Relaxed structures: V6Mo3MnCr2

A uniaxial stress strained V6Mo3MnCr2 along [010]. Positive strain is tensile. Indices refer to the conventional cell of the ordered crystal (Cmmm). On the tetragonal axes of the simpler crystal in which Mn and Cr aren't told apart, [010] is of the type <110>. The atoms and the rest of the lattice relaxed, so that the only stress is the imposed one.

V6Mo3MnCr2 (Cmmm), relaxed in r2SCAN:
{"group": "Cmmm", "cell": {"a": 4.201, "b": 12.614, "c": 5.964}, "sites": [["Cr", "4j", 0, 0.1665, 0.5], ["Mn", "2c", 0, 0.5, 0.5], ["Mo", "2b", 0, 0.5, 0], ["Mo", "4i", 0, 0.1664, 0], ["V", "4k", 0, 0, 0.2621], ["V", "8n", 0, 0.334, 0.2617]]}

V6Mo3MnCr2 (Cmmm), relaxed in r2SCAN+rVV10:
{"group": "Cmmm", "cell": {"a": 4.192, "b": 12.582, "c": 5.95}, "sites": [["Cr", "4j", 0, 0.1665, 0.5], ["Mn", "2c", 0, 0.5, 0.5], ["Mo", "2b", 0, 0.5, 0], ["Mo", "4i", 0, 0.1664, 0], ["V", "4k", 0, 0, 0.2622], ["V", "8n", 0, 0.334, 0.2618]]}

V6Mo3MnCr2 (Cmmm), -1.2% uniaxial strain along [010], relaxed in r2SCAN:
{"group": "Cmmm", "cell": {"a": 4.24, "b": 12.46, "c": 5.97}, "sites": [["Cr", "4j", 0, 0.1666, 0.5], ["Mn", "2c", 0, 0.5, 0.5], ["Mo", "2b", 0, 0.5, 0], ["Mo", "4i", 0, 0.1663, 0], ["V", "4k", 0, 0, 0.2623], ["V", "8n", 0, 0.334, 0.2618]]}

V6Mo3MnCr2 (Cmmm), -1.2% uniaxial strain along [010], relaxed in PBEsol:
{"group": "Cmmm", "cell": {"a": 4.21, "b": 12.383, "c": 5.927}, "sites": [["Cr", "4j", 0, 0.1665, 0.5], ["Mn", "2c", 0, 0.5, 0.5], ["Mo", "2b", 0, 0.5, 0], ["Mo", "4i", 0, 0.1664, 0], ["V", "4k", 0, 0, 0.2615], ["V", "8n", 0, 0.3339, 0.2612]]}

V6Mo3MnCr2 (Cmmm), -1.2% uniaxial strain along [010], relaxed in r2SCAN+rVV10:
{"group": "Cmmm", "cell": {"a": 4.228, "b": 12.433, "c": 5.956}, "sites": [["Cr", "4j", 0, 0.1665, 0.5], ["Mn", "2c", 0, 0.5, 0.5], ["Mo", "2b", 0, 0.5, 0], ["Mo", "4i", 0, 0.1664, 0], ["V", "4k", 0, 0, 0.2623], ["V", "8n", 0, 0.334, 0.2619]]}

V6Mo3MnCr2 (Cmmm), -1.2% uniaxial strain along [010], relaxed in HSE06:
{"group": "Cmmm", "cell": {"a": 4.215, "b": 12.402, "c": 5.945}, "sites": [["Cr", "4j", 0, 0.1667, 0.5], ["Mn", "2c", 0, 0.5, 0.5], ["Mo", "2b", 0, 0.5, 0], ["Mo", "4i", 0, 0.1661, 0], ["V", "4k", 0, 0, 0.2644], ["V", "8n", 0, 0.3341, 0.2636]]}

V6Mo3MnCr2 (Cmmm), +1.2% uniaxial strain along [010], relaxed in r2SCAN:
{"group": "Cmmm", "cell": {"a": 4.166, "b": 12.763, "c": 5.957}, "sites": [["Cr", "4j", 0, 0.1665, 0.5], ["Mn", "2c", 0, 0.5, 0.5], ["Mo", "2b", 0, 0.5, 0], ["Mo", "4i", 0, 0.1664, 0], ["V", "4k", 0, 0, 0.262], ["V", "8n", 0, 0.334, 0.2616]]}

V6Mo3MnCr2 (Cmmm), +1.2% uniaxial strain along [010], relaxed in PBEsol:
{"group": "Cmmm", "cell": {"a": 4.146, "b": 12.684, "c": 5.909}, "sites": [["Cr", "4j", 0, 0.1665, 0.5], ["Mn", "2c", 0, 0.5, 0.5], ["Mo", "2b", 0, 0.5, 0], ["Mo", "4i", 0, 0.1664, 0], ["V", "4k", 0, 0, 0.2611], ["V", "8n", 0, 0.3339, 0.2609]]}

V6Mo3MnCr2 (Cmmm), +1.2% uniaxial strain along [010], relaxed in r2SCAN+rVV10:
{"group": "Cmmm", "cell": {"a": 4.157, "b": 12.735, "c": 5.942}, "sites": [["Cr", "4j", 0, 0.1665, 0.5], ["Mn", "2c", 0, 0.5, 0.5], ["Mo", "2b", 0, 0.5, 0], ["Mo", "4i", 0, 0.1664, 0], ["V", "4k", 0, 0, 0.262], ["V", "8n", 0, 0.334, 0.2617]]}

V6Mo3MnCr2 (Cmmm), +1.2% uniaxial strain along [010], relaxed in HSE06:
{"group": "Cmmm", "cell": {"a": 4.129, "b": 12.704, "c": 5.94}, "sites": [["Cr", "4j", 0, 0.1666, 0.5], ["Mn", "2c", 0, 0.5, 0.5], ["Mo", "2b", 0, 0.5, 0], ["Mo", "4i", 0, 0.1662, 0], ["V", "4k", 0, 0, 0.2641], ["V", "8n", 0, 0.334, 0.2636]]}

V6Mo3MnCr2 (Cmmm), +2.4% uniaxial strain along [010], relaxed in r2SCAN:
{"group": "Cmmm", "cell": {"a": 4.135, "b": 12.915, "c": 5.95}, "sites": [["Cr", "4j", 0, 0.1665, 0.5], ["Mn", "2c", 0, 0.5, 0.5], ["Mo", "2b", 0, 0.5, 0], ["Mo", "4i", 0, 0.1664, 0], ["V", "4k", 0, 0, 0.2619], ["V", "8n", 0, 0.334, 0.2615]]}

V6Mo3MnCr2 (Cmmm), +2.4% uniaxial strain along [010], relaxed in PBEsol:
{"group": "Cmmm", "cell": {"a": 4.117, "b": 12.834, "c": 5.902}, "sites": [["Cr", "4j", 0, 0.1664, 0.5], ["Mn", "2c", 0, 0.5, 0.5], ["Mo", "2b", 0, 0.5, 0], ["Mo", "4i", 0, 0.1664, 0], ["V", "4k", 0, 0, 0.261], ["V", "8n", 0, 0.3339, 0.2608]]}

V6Mo3MnCr2 (Cmmm), +2.4% uniaxial strain along [010], relaxed in r2SCAN+rVV10:
{"group": "Cmmm", "cell": {"a": 4.126, "b": 12.886, "c": 5.935}, "sites": [["Cr", "4j", 0, 0.1665, 0.5], ["Mn", "2c", 0, 0.5, 0.5], ["Mo", "2b", 0, 0.5, 0], ["Mo", "4i", 0, 0.1664, 0], ["V", "4k", 0, 0, 0.2619], ["V", "8n", 0, 0.334, 0.2616]]}

V6Mo3MnCr2 (Cmmm), +2.4% uniaxial strain along [010], relaxed in HSE06:
{"group": "Cmmm", "cell": {"a": 4.095, "b": 12.854, "c": 5.933}, "sites": [["Cr", "4j", 0, 0.1666, 0.5], ["Mn", "2c", 0, 0.5, 0.5], ["Mo", "2b", 0, 0.5, 0], ["Mo", "4i", 0, 0.1663, 0], ["V", "4k", 0, 0, 0.2639], ["V", "8n", 0, 0.3341, 0.2635]]}

V6Mo3MnCr2 (Cmmm), +2.4% uniaxial strain along [010], other dimensions held, relaxed in r2SCAN:
{"group": "Cmmm", "cell": {"a": 4.201, "b": 12.915, "c": 5.965}, "sites": [["Cr", "4j", 0, 0.1666, 0.5], ["Mn", "2c", 0, 0.5, 0.5], ["Mo", "2b", 0, 0.5, 0], ["Mo", "4i", 0, 0.1664, 0], ["V", "4k", 0, 0, 0.2615], ["V", "8n", 0, 0.334, 0.2611]]}

V6Mo3MnCr2 (Cmmm), +2.4% uniaxial strain along [010], other dimensions held, relaxed in PBEsol:
{"group": "Cmmm", "cell": {"a": 4.177, "b": 12.834, "c": 5.919}, "sites": [["Cr", "4j", 0, 0.1665, 0.5], ["Mn", "2c", 0, 0.5, 0.5], ["Mo", "2b", 0, 0.5, 0], ["Mo", "4i", 0, 0.1664, 0], ["V", "4k", 0, 0, 0.2606], ["V", "8n", 0, 0.3339, 0.2604]]}

V6Mo3MnCr2 (Cmmm), +2.4% uniaxial strain along [010], other dimensions held, relaxed in r2SCAN+rVV10:
{"group": "Cmmm", "cell": {"a": 4.192, "b": 12.886, "c": 5.949}, "sites": [["Cr", "4j", 0, 0.1665, 0.5], ["Mn", "2c", 0, 0.5, 0.5], ["Mo", "2b", 0, 0.5, 0], ["Mo", "4i", 0, 0.1664, 0], ["V", "4k", 0, 0, 0.2615], ["V", "8n", 0, 0.334, 0.2612]]}

V6Mo3MnCr2 (Cmmm), +2.4% uniaxial strain along [010], other dimensions held, relaxed in HSE06:
{"group": "Cmmm", "cell": {"a": 4.171, "b": 12.854, "c": 5.943}, "sites": [["Cr", "4j", 0, 0.1667, 0.5], ["Mn", "2c", 0, 0.5, 0.5], ["Mo", "2b", 0, 0.5, 0], ["Mo", "4i", 0, 0.1662, 0], ["V", "4k", 0, 0, 0.2635], ["V", "8n", 0, 0.3341, 0.2631]]}
